Relaxed structures: AlB2N3

Hydrostatic pressure was applied to AlB2N3. The atoms and the lattice relaxed at each pressure.

AlB2N3 (Imm2), relaxed in SG4 (VASP):
{"group": "Imm2", "cell": {"a": 2.708, "b": 8.155, "c": 3.907}, "sites": [["Al", "2b", 0, 0.5, 0.9995], ["B", "4d", 0, 0.1708, 0.0049], ["N", "2a", 0, 0, 0.1869], ["N", "4d", 0, 0.3131, 0.2769]]}

AlB2N3 (Imm2), at 5 GPa, relaxed in r2SCAN (VASP):
{"group": "Imm2", "cell": {"a": 2.708, "b": 8.136, "c": 3.895}, "sites": [["Al", "2b", 0, 0.5, 0.9989], ["B", "4d", 0, 0.1706, 0.0052], ["N", "2a", 0, 0, 0.1904], ["N", "4d", 0, 0.3143, 0.2751]]}

AlB2N3 (Imm2), at 5 GPa, relaxed in PBEsol (Quantum ESPRESSO):
{"group": "Imm2", "cell": {"a": 2.7, "b": 8.136, "c": 3.897}, "sites": [["Al", "2b", 0, 0.5, 0.9998], ["B", "4d", 0, 0.1708, 0.0048], ["N", "2a", 0, 0, 0.1869], ["N", "4d", 0, 0.3131, 0.2769]]}

AlB2N3 (Imm2), at 5 GPa, relaxed in SG4 (VASP):
{"group": "Imm2", "cell": {"a": 2.692, "b": 8.116, "c": 3.887}, "sites": [["Al", "2b", 0, 0.5, 0], ["B", "4d", 0, 0.1708, 0.0047], ["N", "2a", 0, 0, 0.1866], ["N", "4d", 0, 0.313, 0.2771]]}

AlB2N3 (Imm2), at 5 GPa, relaxed in LDA (SIESTA):
{"group": "Imm2", "cell": {"a": 2.687, "b": 8.102, "c": 3.874}, "sites": [["Al", "2b", 0, 0.5, 0.9998], ["B", "4d", 0, 0.1707, 0.0042], ["N", "2a", 0, 0, 0.1895], ["N", "4d", 0, 0.314, 0.2761]]}

AlB2N3 (Imm2), at 10 GPa, relaxed in r2SCAN (VASP):
{"group": "Imm2", "cell": {"a": 2.693, "b": 8.099, "c": 3.876}, "sites": [["Al", "2b", 0, 0.5, 0.0006], ["B", "4d", 0, 0.1706, 0.995], ["N", "2a", 0, 0, 0.81], ["N", "4d", 0, 0.3142, 0.7247]]}

AlB2N3 (Imm2), at 10 GPa, relaxed in PBEsol (Quantum ESPRESSO):
{"group": "Imm2", "cell": {"a": 2.685, "b": 8.098, "c": 3.878}, "sites": [["Al", "2b", 0, 0.5, 0.9997], ["B", "4d", 0, 0.1708, 0.9955], ["N", "2a", 0, 0, 0.8134], ["N", "4d", 0, 0.313, 0.723]]}

AlB2N3 (Imm2), at 10 GPa, relaxed in SG4 (VASP):
{"group": "Imm2", "cell": {"a": 2.677, "b": 8.078, "c": 3.869}, "sites": [["Al", "2b", 0, 0.5, 0.0005], ["B", "4d", 0, 0.1708, 0.0044], ["N", "2a", 0, 0, 0.1863], ["N", "4d", 0, 0.3129, 0.2772]]}

AlB2N3 (Imm2), at 10 GPa, relaxed in LDA (SIESTA):
{"group": "Imm2", "cell": {"a": 2.673, "b": 8.065, "c": 3.856}, "sites": [["Al", "2b", 0, 0.5, 0.0002], ["B", "4d", 0, 0.1707, 0.004], ["N", "2a", 0, 0, 0.1893], ["N", "4d", 0, 0.3139, 0.2762]]}

AlB2N3 (Imm2), at 20 GPa, relaxed in r2SCAN (VASP):
{"group": "Imm2", "cell": {"a": 2.665, "b": 8.03, "c": 3.842}, "sites": [["Al", "2b", 0, 0.5, 0.9998], ["B", "4d", 0, 0.1707, 0.9955], ["N", "2a", 0, 0, 0.8106], ["N", "4d", 0, 0.314, 0.7243]]}

AlB2N3 (Imm2), at 20 GPa, relaxed in PBEsol (Quantum ESPRESSO):
{"group": "Imm2", "cell": {"a": 2.657, "b": 8.028, "c": 3.843}, "sites": [["Al", "2b", 0, 0.5, 0.0012], ["B", "4d", 0, 0.1708, 0.0041], ["N", "2a", 0, 0, 0.1861], ["N", "4d", 0, 0.3128, 0.2773]]}

AlB2N3 (Imm2), at 20 GPa, relaxed in SG4 (VASP):
{"group": "Imm2", "cell": {"a": 2.65, "b": 8.01, "c": 3.834}, "sites": [["Al", "2b", 0, 0.5, 0.9986], ["B", "4d", 0, 0.1709, 0.996], ["N", "2a", 0, 0, 0.8142], ["N", "4d", 0, 0.3127, 0.7225]]}

AlB2N3 (Imm2), at 20 GPa, relaxed in LDA (SIESTA):
{"group": "Imm2", "cell": {"a": 2.647, "b": 7.996, "c": 3.823}, "sites": [["Al", "2b", 0, 0.5, 0.001], ["B", "4d", 0, 0.1707, 0.0036], ["N", "2a", 0, 0, 0.1888], ["N", "4d", 0, 0.3138, 0.2765]]}
